Relaxed structures: Ca2IrPdZn

In Ca2IrPdZn, a fraction x of the Pd atoms was replaced by Pt. Every composition used one cell of 10 atoms with 2 of these sites, and the atoms and the lattice relaxed.

Ca2IrPdZn (Cm), relaxed in r2SCAN (our DFT code):
{"group": "Cm", "cell": {"a": 7.054, "b": 8.683, "c": 4.153, "beta": 125.98}, "sites": [["Ca", "4b", 0.4995, 0.201, 0.9994], ["Ir", "2a", 0.263, 0, 0.2628], ["Pd", "2a", 0.2368, 0.5, 0.737], ["Zn", "2a", 0.0173, 0, 0.5173]]}

Ca2IrPdZn (Cm), relaxed in PBEsol (our DFT code):
{"group": "Cm", "cell": {"a": 6.993, "b": 8.615, "c": 4.141, "beta": 126.24}, "sites": [["Ca", "4b", 0.4996, 0.2013, 0.9995], ["Ir", "2a", 0.2641, 0, 0.2639], ["Pd", "2a", 0.2373, 0.5, 0.7376], ["Zn", "2a", 0.0154, 0, 0.5155]]}

Ca2IrPdZn (Cm), relaxed in optPBE-vdW (VASP):
{"group": "Cm", "cell": {"a": 7.161, "b": 8.677, "c": 4.205, "beta": 125.88}, "sites": [["Ca", "4b", 0.4992, 0.2018, 0.9991], ["Ir", "2a", 0.2661, 0, 0.266], ["Pd", "2a", 0.2346, 0.5, 0.7347], ["Zn", "2a", 0.017, 0, 0.5171]]}

Ca2IrPdZn (Cm), relaxed in HSE06 (our DFT code):
{"group": "Cm", "cell": {"a": 7.114, "b": 8.705, "c": 4.157, "beta": 125.67}, "sites": [["Ca", "4b", 0.4986, 0.2011, 0.9985], ["Ir", "2a", 0.2632, 0, 0.2631], ["Pd", "2a", 0.2363, 0.5, 0.7365], ["Zn", "2a", 0.0194, 0, 0.5194]]}

Ca4Ir2PdPtZn2 (Cm), relaxed in PBEsol (our DFT code):
{"group": "Cm", "cell": {"a": 6.983, "b": 8.628, "c": 6.988, "beta": 107.39}, "sites": [["Ca", "4b", 0.0013, 0.2012, 0.5], ["Ca", "4b", 0.499, 0.2026, 0.9999], ["Ir", "2a", 0.1331, 0.5, 0.367], ["Ir", "2a", 0.1335, 0, 0.8666], ["Pd", "2a", 0.3696, 0, 0.6307], ["Pt", "2a", 0.3653, 0.5, 0.1342], ["Zn", "2a", 0.2563, 0, 0.2423], ["Zn", "2a", 0.2579, 0.5, 0.7435]]}

Ca4Ir2PdPtZn2 (Cm), relaxed in optPBE-vdW (VASP):
{"group": "Cm", "cell": {"a": 7.15, "b": 8.688, "c": 7.155, "beta": 108.07}, "sites": [["Ca", "4b", 0.0012, 0.2016, 0.5], ["Ca", "4b", 0.4987, 0.2034, 0.0002], ["Ir", "2a", 0.1334, 0.5, 0.3666], ["Ir", "2a", 0.135, 0, 0.8649], ["Pd", "2a", 0.3689, 0, 0.6317], ["Pt", "2a", 0.3631, 0.5, 0.1363], ["Zn", "2a", 0.2566, 0, 0.2409], ["Zn", "2a", 0.2592, 0.5, 0.7432]]}

Ca4Ir2PdPtZn2 (Cm), relaxed in HSE06 (our DFT code):
{"group": "Cm", "cell": {"a": 7.089, "b": 8.719, "c": 7.094, "beta": 108.27}, "sites": [["Ca", "4b", 0.0013, 0.2011, 0.5002], ["Ca", "4b", 0.4982, 0.2027, 0.0004], ["Ir", "2a", 0.1331, 0, 0.8669], ["Ir", "2a", 0.1335, 0.5, 0.3666], ["Pd", "2a", 0.3692, 0, 0.6313], ["Pt", "2a", 0.3639, 0.5, 0.1354], ["Zn", "2a", 0.2576, 0, 0.2404], ["Zn", "2a", 0.2598, 0.5, 0.7422]]}

Ca2IrPtZn (Cm), relaxed in r2SCAN (our DFT code):
{"group": "Cm", "cell": {"a": 7.031, "b": 8.698, "c": 4.146, "beta": 126.12}, "sites": [["Ca", "4b", 0.0008, 0.2976, 0.0008], ["Ir", "2a", 0.2684, 0, 0.2684], ["Pt", "2a", 0.2316, 0.5, 0.7316], ["Zn", "2a", 0.0144, 0, 0.5144]]}

Ca2IrPtZn (Cm), relaxed in PBEsol (our DFT code):
{"group": "Cm", "cell": {"a": 6.976, "b": 8.635, "c": 4.134, "beta": 126.32}, "sites": [["Ca", "4b", 0.0007, 0.2976, 0.0007], ["Ir", "2a", 0.2685, 0, 0.2686], ["Pt", "2a", 0.233, 0.5, 0.733], ["Zn", "2a", 0.013, 0, 0.513]]}

Ca2IrPtZn (Cm), relaxed in optPBE-vdW (VASP):
{"group": "Cm", "cell": {"a": 7.14, "b": 8.696, "c": 4.198, "beta": 125.99}, "sites": [["Ca", "4b", 0.0005, 0.297, 0.0005], ["Ir", "2a", 0.2705, 0, 0.2705], ["Pt", "2a", 0.2298, 0.5, 0.7297], ["Zn", "2a", 0.0147, 0, 0.5147]]}

Ca2IrPtZn (Cm), relaxed in HSE06 (our DFT code):
{"group": "Cm", "cell": {"a": 7.07, "b": 8.722, "c": 4.153, "beta": 125.95}, "sites": [["Ca", "4b", 0.0002, 0.2974, 0.0001], ["Ir", "2a", 0.2696, 0, 0.2696], ["Pt", "2a", 0.2307, 0.5, 0.7307], ["Zn", "2a", 0.0154, 0, 0.5154]]}
